Relaxed structures: ZrPt2Se5Te

In ZrPt2Se5Te, every Zr atom was replaced by Ti or Hf. Each began in the structure of ZrPt2Se5Te, and the atoms and the lattice relaxed within its symmetry.

ZrPt2Se5Te (Cm), relaxed in r2SCAN+D3(BJ) (our DFT code):
{"group": "Cm", "cell": {"a": 6.361, "b": 11.085, "c": 6.483, "beta": 107.92}, "sites": [["Pt", "4b", 0.1508, 0.1672, 0.9987], ["Se", "2a", 0.4563, 0.5, 0.7343], ["Se", "4b", 0.4069, 0.3175, 0.2429], ["Se", "4b", 0.408, 0.1684, 0.771], ["Te", "2a", 0.3963, 0, 0.2517], ["Zr", "2a", 0.216, 0.5, 0.9888]]}

ZrPt2Se5Te (Cm), relaxed in SCAN+rVV10 (VASP):
{"group": "Cm", "cell": {"a": 6.328, "b": 11.073, "c": 6.533, "beta": 107.73}, "sites": [["Pt", "4b", 0.1495, 0.1668, 0.9984], ["Se", "2a", 0.4594, 0.5, 0.7363], ["Se", "4b", 0.4062, 0.3156, 0.2395], ["Se", "4b", 0.4085, 0.1691, 0.7754], ["Te", "2a", 0.3921, 0, 0.2466], ["Zr", "2a", 0.2201, 0.5, 0.9906]]}

ZrPt2Se5Te (Cm), relaxed in HSE06+D3(BJ) (our DFT code):
{"group": "Cm", "cell": {"a": 6.263, "b": 10.912, "c": 6.221, "beta": 108.25}, "sites": [["Pt", "4b", 0.1494, 0.1672, 0.9979], ["Se", "2a", 0.4541, 0.5, 0.7218], ["Se", "4b", 0.4045, 0.1675, 0.7609], ["Se", "4b", 0.4095, 0.3162, 0.2549], ["Te", "2a", 0.4009, 0, 0.2605], ["Zr", "2a", 0.2181, 0.5, 0.9903]]}

ZrPt2Se5Te (Cm), relaxed in optB88-vdW (CP2K):
{"group": "Cm", "cell": {"a": 6.435, "b": 11.23, "c": 6.577, "beta": 107.74}, "sites": [["Pt", "4b", 0.1499, 0.1672, 0.9984], ["Se", "2a", 0.4541, 0.5, 0.7325], ["Se", "4b", 0.4046, 0.3191, 0.2435], ["Se", "4b", 0.4101, 0.1674, 0.7705], ["Te", "2a", 0.3996, 0, 0.2544], ["Zr", "2a", 0.2171, 0.5, 0.9883]]}

TiPt2Se5Te (Cm), relaxed in r2SCAN+D3(BJ) (our DFT code):
{"group": "Cm", "cell": {"a": 6.269, "b": 10.965, "c": 6.404, "beta": 108.15}, "sites": [["Pt", "4b", 0.1511, 0.1669, 0.9987], ["Se", "2a", 0.4387, 0.5, 0.7373], ["Se", "4b", 0.3992, 0.325, 0.2388], ["Se", "4b", 0.4168, 0.1617, 0.7751], ["Te", "2a", 0.4107, 0, 0.2476], ["Ti", "2a", 0.2165, 0.5, 0.99]]}

TiPt2Se5Te (Cm), relaxed in rVV10 (our DFT code):
{"group": "Cm", "cell": {"a": 6.389, "b": 11.197, "c": 6.348, "beta": 107.48}, "sites": [["Pt", "4b", 0.1501, 0.1664, 0.9986], ["Se", "2a", 0.4397, 0.5, 0.7286], ["Se", "4b", 0.3935, 0.3258, 0.2442], ["Se", "4b", 0.4216, 0.1604, 0.7709], ["Te", "2a", 0.4089, 0, 0.254], ["Ti", "2a", 0.2209, 0.5, 0.9899]]}

TiPt2Se5Te (Cm), relaxed in SCAN+rVV10 (VASP):
{"group": "Cm", "cell": {"a": 6.246, "b": 10.941, "c": 6.489, "beta": 108.44}, "sites": [["Pt", "4b", 0.1507, 0.1667, 0.9985], ["Se", "2a", 0.4388, 0.5, 0.7412], ["Se", "4b", 0.4015, 0.3234, 0.2348], ["Se", "4b", 0.4151, 0.1626, 0.7793], ["Te", "2a", 0.4093, 0, 0.2418], ["Ti", "2a", 0.2172, 0.5, 0.9918]]}

TiPt2Se5Te (Cm), relaxed in HSE06+D3(BJ) (our DFT code):
{"group": "Cm", "cell": {"a": 6.159, "b": 10.805, "c": 6.171, "beta": 108.46}, "sites": [["Pt", "4b", 0.3505, 0.3332, 0.0022], ["Se", "2a", 0.0644, 0, 0.2736], ["Se", "4b", 0.086, 0.3396, 0.2337], ["Se", "4b", 0.0987, 0.1762, 0.7502], ["Te", "2a", 0.0844, 0.5, 0.7467], ["Ti", "2a", 0.2807, 0, 0.0076]]}

TiPt2Se5Te (Cm), relaxed in optB88-vdW (CP2K):
{"group": "Cm", "cell": {"a": 6.358, "b": 11.125, "c": 6.467, "beta": 107.53}, "sites": [["Pt", "4b", 0.1504, 0.167, 0.9984], ["Se", "2a", 0.4392, 0.5, 0.7353], ["Se", "4b", 0.3951, 0.3265, 0.2391], ["Se", "4b", 0.4209, 0.161, 0.7745], ["Te", "2a", 0.4101, 0, 0.2522], ["Ti", "2a", 0.2178, 0.5, 0.9888]]}

HfPt2Se5Te (Cm), relaxed in r2SCAN+D3(BJ) (our DFT code):
{"group": "Cm", "cell": {"a": 6.372, "b": 11.066, "c": 6.491, "beta": 107.98}, "sites": [["Hf", "2a", 0.2061, 0.5, 0.9868], ["Pt", "4b", 0.1541, 0.1679, 0.9993], ["Se", "2a", 0.4527, 0.5, 0.7405], ["Se", "4b", 0.4075, 0.3203, 0.2399], ["Se", "4b", 0.41, 0.1685, 0.7707], ["Te", "2a", 0.398, 0, 0.2528]]}

HfPt2Se5Te (Cm), relaxed in rVV10 (our DFT code):
{"group": "Cm", "cell": {"a": 6.489, "b": 11.283, "c": 6.472, "beta": 107.95}, "sites": [["Hf", "2a", 0.2101, 0.5, 0.987], ["Pt", "4b", 0.153, 0.1675, 0.9992], ["Se", "2a", 0.4508, 0.5, 0.7322], ["Se", "4b", 0.4055, 0.3208, 0.246], ["Se", "4b", 0.4112, 0.1671, 0.7665], ["Te", "2a", 0.3996, 0, 0.2575]]}

HfPt2Se5Te (Cm), relaxed in SCAN+rVV10 (VASP):
{"group": "Cm", "cell": {"a": 6.336, "b": 11.026, "c": 6.534, "beta": 107.83}, "sites": [["Hf", "2a", 0.211, 0.5, 0.9876], ["Pt", "4b", 0.1528, 0.1675, 0.9993], ["Se", "2a", 0.4546, 0.5, 0.7421], ["Se", "4b", 0.4063, 0.3192, 0.2365], ["Se", "4b", 0.4106, 0.1685, 0.7756], ["Te", "2a", 0.3952, 0, 0.2473]]}

HfPt2Se5Te (Cm), relaxed in HSE06+D3(BJ) (our DFT code):
{"group": "Cm", "cell": {"a": 6.276, "b": 10.915, "c": 6.227, "beta": 108.36}, "sites": [["Hf", "2a", 0.2101, 0.5, 0.9888], ["Pt", "4b", 0.1523, 0.1677, 0.9984], ["Se", "2a", 0.4512, 0.5, 0.7269], ["Se", "4b", 0.406, 0.168, 0.7607], ["Se", "4b", 0.4103, 0.3184, 0.2522], ["Te", "2a", 0.4015, 0, 0.2615]]}

HfPt2Se5Te (Cm), relaxed in optB88-vdW (CP2K):
{"group": "Cm", "cell": {"a": 6.442, "b": 11.191, "c": 6.575, "beta": 107.9}, "sites": [["Hf", "2a", 0.2072, 0.5, 0.9867], ["Pt", "4b", 0.1533, 0.168, 0.9988], ["Se", "2a", 0.4491, 0.5, 0.7384], ["Se", "4b", 0.4062, 0.322, 0.241], ["Se", "4b", 0.4115, 0.1674, 0.7694], ["Te", "2a", 0.4016, 0, 0.2566]]}

TiPt2Se5Te (Cm), held on the lattice of ZrPt2Se5Te, relaxed in r2SCAN+D3(BJ) (our DFT code):
{"group": "Cm", "cell": {"a": 6.361, "b": 11.085, "c": 6.483, "beta": 107.93}, "sites": [["Pt", "4b", 0.1527, 0.1673, 0.9992], ["Se", "2a", 0.4422, 0.5, 0.7451], ["Se", "4b", 0.3972, 0.3255, 0.2318], ["Se", "4b", 0.4191, 0.1622, 0.781], ["Te", "2a", 0.4067, 0, 0.2424], ["Ti", "2a", 0.2131, 0.5, 0.9887]]}

TiPt2Se5Te (Cm), held on the lattice of ZrPt2Se5Te, relaxed in rVV10 (our DFT code):
{"group": "Cm", "cell": {"a": 6.471, "b": 11.31, "c": 6.464, "beta": 107.82}, "sites": [["Pt", "4b", 0.1516, 0.1669, 0.9991], ["Se", "2a", 0.4401, 0.5, 0.7367], ["Se", "4b", 0.3944, 0.3264, 0.2372], ["Se", "4b", 0.4213, 0.1609, 0.7768], ["Te", "2a", 0.4075, 0, 0.2484], ["Ti", "2a", 0.218, 0.5, 0.9888]]}

TiPt2Se5Te (Cm), held on the lattice of ZrPt2Se5Te, relaxed in SCAN+rVV10 (VASP):
{"group": "Cm", "cell": {"a": 6.327, "b": 11.074, "c": 6.532, "beta": 107.75}, "sites": [["Pt", "4b", 0.1521, 0.167, 0.9991], ["Se", "2a", 0.4449, 0.5, 0.7476], ["Se", "4b", 0.3969, 0.3239, 0.2285], ["Se", "4b", 0.4194, 0.1632, 0.7848], ["Te", "2a", 0.4032, 0, 0.237], ["Ti", "2a", 0.215, 0.5, 0.9905]]}

TiPt2Se5Te (Cm), held on the lattice of ZrPt2Se5Te, relaxed in HSE06+D3(BJ) (our DFT code):
{"group": "Cm", "cell": {"a": 6.264, "b": 10.908, "c": 6.225, "beta": 108.26}, "sites": [["Pt", "4b", 0.1514, 0.1673, 0.9984], ["Se", "2a", 0.439, 0.5, 0.7334], ["Se", "4b", 0.3995, 0.3246, 0.2436], ["Se", "4b", 0.4159, 0.1612, 0.7713], ["Te", "2a", 0.4122, 0, 0.2491], ["Ti", "2a", 0.2153, 0.5, 0.9907]]}

TiPt2Se5Te (Cm), held on the lattice of ZrPt2Se5Te, relaxed in optB88-vdW (CP2K):
{"group": "Cm", "cell": {"a": 6.435, "b": 11.231, "c": 6.573, "beta": 107.71}, "sites": [["Pt", "4b", 0.1518, 0.1674, 0.9988], ["Se", "2a", 0.4403, 0.5, 0.743], ["Se", "4b", 0.3952, 0.327, 0.2325], ["Se", "4b", 0.4212, 0.1615, 0.78], ["Te", "2a", 0.4084, 0, 0.2468], ["Ti", "2a", 0.2148, 0.5, 0.9877]]}
